Crystal record: HfAu5Al4 (P4/mmm)

This crystal was built from HfIr5Al4 (P4/mmm) by replacing Ir by Au.

Method
The geometry is from r2SCAN (our DFT code, 500 eV cutoff) under symmetry constraints. Values from PBEsol (our DFT code) and vdW-DF2 (VASP) follow a separate relaxation.

Computing times, on virtual CPUs of a shared AMD EPYC server
Method | k-points | One run
r2SCAN (our DFT code) | 11×11×2 | 46 s on 1 CPU
r2SCAN (VASP) | 11×11×2 | not given
PBEsol (our DFT code) | 11×11×2 | 47 s on 1 CPU
vdW-DF2 (VASP) | 11×11×2 | not given
r2SCAN+SOC (our DFT code) | 11×11×2 | 52 s on 2 CPUs
HISS (our DFT code) | 10×10×2 | 43 s on 6 CPUs
HSE06 (our DFT code) | 10×10×2 | 37 s on 6 CPUs
One run is the wall time to compute the 10-atom cell from scratch, at fixed geometry with those k-points, plus any analysis of its bands, orbitals and charges, which differs between methods.

A machine-learned potential finds that this structure, once disturbed, distorts and gains at least 14 meV per atom. vdW-DF2 is the second nonlocal van der Waals functional, made for molecules. The density of states is a broadened average over interpolated bands, and can be 20% or more from the value at the Fermi level itself.

Properties
Property | r2SCAN | PBEsol | vdW-DF2
Formation energy (eV/atom) | −0.331 | −0.377 | −0.276
Volume per atom (Å³) | 16.70 | 16.52 | 19.00
Bulk modulus (GPa) | n/a | 141 | n/a
Density of states at E_F (states/eV per atom) | 0.38 | 0.41 | 0.51
Highest phonon at Γ (cm⁻¹) | n/a | 285 | n/a

It has no band gap in r2SCAN. It has none in HISS or HSE06 either. The machine-learned potential SevenNet-0 has no result, as it relaxes the crystal to another structure.

Stability
At 0 K, PBEsol finds no imaginary vibration at the zone centre.

Structure
data_HfAu5Al4
_symmetry_space_group_name_H-M 'P4/mmm'
_symmetry_Int_Tables_number 123
_cell_length_a 3.258
_cell_length_b 3.258
_cell_length_c 15.729
_cell_angle_alpha 90
_cell_angle_beta 90
_cell_angle_gamma 90
loop_
_atom_site_label
_atom_site_fract_x
_atom_site_fract_y
_atom_site_fract_z
Al1 0 0 0.2109
Al2 0 0 0.4044
Hf1 0 0 0
Au1 0.5 0.5 0.5
Au2 0.5 0.5 0.1186
Au3 0.5 0.5 0.3103